Relaxed structures: Si3CGe2

Films of Si3CGe2 with (100) faces were cut to different thicknesses. Each has the bulk's composition, and bare surfaces. Indices refer to the conventional cell of the ordered crystal (I-4m2). The in-plane lattice was held at the bulk's, and all atoms relaxed.

Si3CGe2 (I-4m2), relaxed in PBEsol (GPAW):
{"group": "I-4m2", "cell": {"a": 3.621, "c": 15.661}, "sites": [["C", "2c", 0, 0.5, 0.25], ["Ge", "4f", 0, 0.5, 0.5934], ["Si", "2b", 0, 0, 0.5], ["Si", "4e", 0, 0, 0.1881]]}

The (100) surface of Si3CGe2 (I-4m2), 3.6 Å film, relaxed in PBEsol (GPAW):
12
Lattice="3.6207 0 0 0 15.6615 0 0 0 14.8104" pbc="T T F"
Ge 0 9.325 4.533
Si 1.81 10.282 5.707
Si 0 7.701 6.264
C 1.81 11.864 6.58
Si 0 12.553 6.878
Ge 0 14.836 7.322
Ge 1.81 7.005 7.489
Si 1.81 4.722 7.932
C 0 4.033 8.23
Si 1.81 15.532 8.547
Si 0 2.452 9.103
Ge 1.81 1.495 10.277

The (100) surface of Si3CGe2 (I-4m2), 5.4 Å film, relaxed in PBEsol (GPAW):
18
Lattice="3.6207 0 0 0 15.6615 0 0 0 16.6209" pbc="T T F"
Ge 0 9.265 5.951
Ge 0 13.923 6.02
C 0 4.226 6.705
Si 1.81 4.75 6.892
Si 1.81 10.521 6.996
Si 1.81 15.124 7.068
Ge 1.81 1.572 8.31
Si 0 3.252 8.31
Ge 1.81 6.748 8.31
Si 0 8.544 8.31
C 1.81 11.859 8.31
Si 0 12.937 8.31
Si 1.81 10.521 9.625
Si 1.81 15.124 9.553
Si 1.81 4.75 9.729
C 0 4.226 9.916
Ge 0 13.923 10.6
Ge 0 9.265 10.67

The (100) surface of Si3CGe2 (I-4m2), 7.2 Å film, relaxed in PBEsol (GPAW):
24
Lattice="3.6207 0 0 0 15.6615 0 0 0 18.4313" pbc="T T F"
Ge 0 9.647 6.053
Ge 0 13.589 6.409
C 0 4.27 6.584
Si 1.81 4.937 6.583
Si 1.81 14.937 7.107
Si 1.81 10.474 7.416
Si 0 2.987 7.915
Ge 1.81 1.442 8.013
Ge 1.81 6.753 8.076
Si 0 8.35 8.165
Si 0 12.704 8.703
C 1.81 11.711 8.829
C 0 3.88 9.603
Si 1.81 4.873 9.728
Si 1.81 0.519 10.267
Ge 0 9.273 10.418
Ge 0 14.583 10.355
Si 1.81 10.818 10.516
Si 0 2.643 11.016
Si 0 7.106 11.324
C 1.81 12.1 11.847
Si 0 12.768 11.848
Ge 1.81 5.758 12.022
Ge 1.81 1.817 12.378
